Relaxed structures: InAl3AsPSb2

In InAl3AsPSb2, one As atom in 4 was replaced by Si, S or Te. All runs used one cell of 32 atoms, in which the atoms and the lattice relaxed.

Si substituting for As in InAl3AsPSb2 (Pmm2), 1 in 4, relaxed in r2SCAN (VASP):
{"group": "Fmm2", "cell": {"a": 16.765, "b": 16.943, "c": 12.01}, "sites": [["Al", "8c", 0, 0.1235, 0.888], ["Al", "8c", 0, 0.1245, 0.3833], ["Al", "8d", 0.1245, 0, 0.1097], ["Al", "8d", 0.1251, 0, 0.6143], ["Al", "16e", 0.1257, 0.2499, 0.1135], ["As", "4a", 0, 0, 0.4969], ["As", "8c", 0, 0.249, 0.4964], ["In", "16e", 0.2498, 0.1247, 0.8898], ["P", "8b", 0.25, 0.25, 0.0124], ["P", "8d", 0.249, 0, 0.5131], ["Sb", "16e", 0.1202, 0.1254, 0.7453], ["Sb", "16e", 0.1214, 0.1244, 0.2443], ["Si", "4a", 0, 0, 0.9972]]}

Si substituting for As in InAl3AsPSb2 (Pmm2), 1 in 4, relaxed in PBE (VASP):
{"group": "Fmm2", "cell": {"a": 16.899, "b": 17.078, "c": 12.117}, "sites": [["Al", "8c", 0, 0.1229, 0.8879], ["Al", "8c", 0, 0.1246, 0.383], ["Al", "8d", 0.1241, 0, 0.1094], ["Al", "8d", 0.1255, 0, 0.6143], ["Al", "16e", 0.1259, 0.2498, 0.1136], ["As", "4a", 0, 0, 0.4969], ["As", "8c", 0, 0.2493, 0.4963], ["In", "16e", 0.2498, 0.1247, 0.89], ["P", "8b", 0.25, 0.25, 0.0127], ["P", "8d", 0.2493, 0, 0.5135], ["Sb", "16e", 0.12, 0.1254, 0.7452], ["Sb", "16e", 0.1213, 0.1242, 0.2441], ["Si", "4a", 0, 0, 0.9973]]}

S substituting for As in InAl3AsPSb2 (Pmm2), 1 in 4, relaxed in r2SCAN (VASP):
{"group": "Fmm2", "cell": {"a": 16.846, "b": 17.022, "c": 11.858}, "sites": [["Al", "8c", 0, 0.1243, 0.6341], ["Al", "8c", 0, 0.1258, 0.137], ["Al", "8d", 0.1255, 0, 0.8633], ["Al", "8d", 0.1275, 0, 0.3617], ["Al", "16e", 0.1256, 0.249, 0.8638], ["As", "4a", 0, 0, 0.7471], ["As", "8c", 0, 0.2492, 0.7477], ["In", "16e", 0.2488, 0.1251, 0.6391], ["P", "8b", 0.25, 0.25, 0.2631], ["P", "8d", 0.2495, 0, 0.7616], ["S", "4a", 0, 0, 0.2467], ["Sb", "16e", 0.1197, 0.1248, 0.4923], ["Sb", "16e", 0.1206, 0.1239, 0.997]]}

S substituting for As in InAl3AsPSb2 (Pmm2), 1 in 4, relaxed in PBE (VASP):
{"group": "Fmm2", "cell": {"a": 16.997, "b": 17.153, "c": 11.989}, "sites": [["Al", "8c", 0, 0.1245, 0.6336], ["Al", "8c", 0, 0.1253, 0.1363], ["Al", "8d", 0.1257, 0, 0.8633], ["Al", "8d", 0.1277, 0, 0.3617], ["Al", "16e", 0.1259, 0.2491, 0.864], ["As", "4a", 0, 0, 0.7471], ["As", "8c", 0, 0.2496, 0.7478], ["In", "16e", 0.2489, 0.1252, 0.6395], ["P", "8b", 0.25, 0.25, 0.2636], ["P", "8d", 0.2494, 0, 0.7619], ["S", "4a", 0, 0, 0.2465], ["Sb", "16e", 0.1198, 0.1248, 0.4924], ["Sb", "16e", 0.1206, 0.124, 0.9967]]}

Te substituting for As in InAl3AsPSb2 (Pmm2), 1 in 4, relaxed in r2SCAN (VASP):
{"group": "Fmm2", "cell": {"a": 16.918, "b": 17.212, "c": 11.965}, "sites": [["Al", "8c", 0, 0.1229, 0.3842], ["Al", "8c", 0, 0.138, 0.8756], ["Al", "8d", 0.1234, 0, 0.6138], ["Al", "8d", 0.1384, 0, 0.1239], ["Al", "16e", 0.1268, 0.2495, 0.6124], ["As", "4a", 0, 0, 0.4964], ["As", "8c", 0, 0.2458, 0.4982], ["In", "16e", 0.2497, 0.1259, 0.3914], ["P", "8b", 0.25, 0.25, 0.0125], ["P", "8d", 0.2459, 0, 0.5114], ["Sb", "16e", 0.1211, 0.1266, 0.245], ["Sb", "16e", 0.1226, 0.1254, 0.7433], ["Te", "4a", 0, 0, 0.9957]]}

Te substituting for As in InAl3AsPSb2 (Pmm2), 1 in 4, relaxed in PBE (VASP):
{"group": "Fmm2", "cell": {"a": 17.014, "b": 17.4, "c": 12.109}, "sites": [["Al", "8c", 0, 0.123, 0.384], ["Al", "8c", 0, 0.1376, 0.8753], ["Al", "8d", 0.1238, 0, 0.614], ["Al", "8d", 0.1384, 0, 0.1244], ["Al", "16e", 0.1271, 0.2495, 0.6129], ["As", "4a", 0, 0, 0.496], ["As", "8c", 0, 0.2459, 0.4978], ["In", "16e", 0.2497, 0.1258, 0.3922], ["P", "8b", 0.25, 0.25, 0.0125], ["P", "8d", 0.2461, 0, 0.5114], ["Sb", "16e", 0.1212, 0.1267, 0.2447], ["Sb", "16e", 0.1228, 0.1253, 0.7428], ["Te", "4a", 0, 0, 0.9952]]}
